Relaxed structures: YTaO4

In YTaO4, one Ta atom in 4 was replaced by Ge, Ru or Sn. All runs used one cell of 24 atoms, in which the atoms and the lattice relaxed.

Ge substituting for Ta in YTaO4 (C2/c), 1 in 4, spin-polarized, relaxed in r2SCAN:
24
Lattice="0.178 -5.4894 3.7504 0.178 5.4894 3.7504 -7.1068 0 0.0505" pbc="T T T"
O -2.312 -0.436 0.805
Ge -4.397 1.282 0.969
O -6.482 -0.436 1.133
O -4.657 -2.296 2.502
O -4.261 0.383 2.514
O -1.088 3.168 2.488
Y -2.545 -1.422 2.837
Ta -6.103 -1.163 2.834
Y -6.071 4.068 2.852
O -0.873 0.333 3.031
O -0.422 -2.321 3.15
O -3.96 3.194 3.186
O -2.791 -3.205 4.417
O -6.316 2.314 4.401
O -5.806 -0.336 4.556
Y -0.666 -4.092 4.694
Ta -0.666 1.218 4.694
Y -4.219 1.421 4.72
O -2.632 -0.336 4.883
O -5.647 -3.205 5.022
O -2.123 2.314 5.038
O -0.459 0.333 6.357
Ta -2.335 -1.163 6.605
O -4.177 0.383 6.925

Ge substituting for Ta in YTaO4 (C2/c), 1 in 4, spin-polarized, relaxed in PBEsol:
24
Lattice="0.1802 -5.4512 3.7435 0.1802 5.4512 3.7435 -7.0568 0 0.0438" pbc="T T T"
O -2.31 -0.423 0.815
Ge -4.365 1.273 0.963
O -6.421 -0.423 1.112
O -4.617 -2.293 2.493
O -4.237 0.367 2.524
O -1.069 3.134 2.49
Y -2.526 -1.419 2.832
Ta -6.059 -1.147 2.823
Y -6.025 4.032 2.838
O -0.851 0.318 3.009
O -0.424 -2.317 3.136
O -3.934 3.158 3.177
O -2.757 -3.165 4.409
O -6.265 2.309 4.392
O -5.779 -0.318 4.553
Y -0.657 -4.057 4.685
Ta -0.657 1.193 4.685
Y -4.185 1.417 4.707
O -2.591 -0.318 4.86
O -5.613 -3.165 5.004
O -2.105 2.309 5.021
O -0.463 0.318 6.361
Ta -2.311 -1.147 6.591
O -4.133 0.367 6.89

Ru substituting for Ta in YTaO4 (C2/c), 1 in 4, spin-polarized, relaxed in r2SCAN:
24
Lattice="0.219 -5.4637 3.8858 0.219 5.4637 3.8858 -6.8959 0 -0.0349" pbc="T T T"
O -2.519 -0.354 0.834
Ru -4.255 0.969 0.95
O -5.992 -0.354 1.065
O -4.5 -2.255 2.525
O -1.048 3.182 2.523
O -4.12 0.398 2.817
Y -2.44 -1.447 2.912
Ta -5.869 -1.066 2.896
Y -5.851 4.017 2.873
O -0.735 0.351 3.038
O -0.348 -2.281 3.297
O -3.791 3.208 3.26
O -2.715 -3.243 4.51
O -6.127 2.303 4.47
O -5.717 -0.352 4.708
Y -4.036 1.482 4.835
Y -0.588 -4.031 4.853
Ta -0.588 1.082 4.853
O -2.355 -0.352 4.963
O -5.357 -3.243 5.161
O -1.946 2.303 5.201
O -0.441 0.351 6.668
Ta -2.203 -1.066 6.775
O -3.952 0.398 6.854

Ru substituting for Ta in YTaO4 (C2/c), 1 in 4, spin-polarized, relaxed in PBEsol:
24
Lattice="0.2147 -5.4301 3.8777 0.2147 5.4301 3.8777 -6.8483 0 -0.0299" pbc="T T T"
O -2.509 -0.346 0.846
Ru -4.227 0.951 0.951
O -5.944 -0.346 1.055
O -4.468 -2.254 2.519
O -1.041 3.154 2.511
O -4.103 0.392 2.822
Y -2.425 -1.444 2.91
Ta -5.828 -1.05 2.894
Y -5.813 3.987 2.869
O -0.729 0.342 3.021
O -0.349 -2.276 3.298
O -3.771 3.176 3.26
O -2.699 -3.216 4.496
O -6.086 2.301 4.461
O -5.684 -0.341 4.714
Y -0.588 -4.002 4.843
Ta -0.588 1.066 4.843
Y -4.012 1.476 4.828
O -2.34 -0.341 4.943
O -5.325 -3.216 5.161
O -1.937 2.301 5.196
O -0.447 0.342 6.666
Ta -2.195 -1.05 6.763
O -3.921 0.392 6.835

Sn substituting for Ta in YTaO4 (C2/c), 1 in 4, spin-polarized, relaxed in r2SCAN:
24
Lattice="0.1876 -5.4788 3.8416 0.1876 5.4788 3.8416 -7.0474 0 0.03" pbc="T T T"
O -2.511 -0.343 0.803
Sn -4.358 1.07 0.979
O -6.204 -0.343 1.155
O -4.623 -2.324 2.586
O -1.097 3.182 2.568
O -4.214 0.299 2.818
Y -2.502 -1.428 2.891
Ta -6.015 -1.121 2.923
Y -6.025 4.051 2.909
O -0.821 0.352 3.037
O -0.383 -2.297 3.201
O -3.905 3.155 3.214
O -2.694 -3.107 4.486
O -6.282 2.301 4.486
O -5.89 -0.341 4.693
Y -0.646 -4.032 4.806
Ta -0.646 1.126 4.806
Y -4.17 1.42 4.821
O -2.45 -0.341 4.949
O -5.646 -3.107 5.156
O -2.058 2.301 5.156
O -0.472 0.352 6.575
Ta -2.325 -1.121 6.719
O -4.126 0.299 6.823

Sn substituting for Ta in YTaO4 (C2/c), 1 in 4, spin-polarized, relaxed in PBEsol:
24
Lattice="0.1844 -5.4443 3.8267 0.1844 5.4443 3.8267 -7.0167 0 0.0342" pbc="T T T"
O -2.489 -0.343 0.807
Sn -4.339 1.093 0.978
O -6.189 -0.343 1.149
O -4.598 -2.324 2.575
O -1.088 3.142 2.568
O -4.202 0.287 2.815
Y -2.495 -1.422 2.881
Ta -5.991 -1.115 2.914
Y -5.999 4.022 2.902
O -0.811 0.336 3.021
O -0.39 -2.302 3.18
O -3.896 3.12 3.208
O -2.67 -3.063 4.472
O -6.252 2.299 4.473
O -5.871 -0.324 4.686
Y -0.647 -4.007 4.788
Ta -0.647 1.115 4.788
Y -4.155 1.41 4.805
O -2.439 -0.324 4.924
O -5.64 -3.063 5.138
O -2.058 2.299 5.136
O -0.482 0.336 6.554
Ta -2.319 -1.115 6.695
O -4.108 0.287 6.795
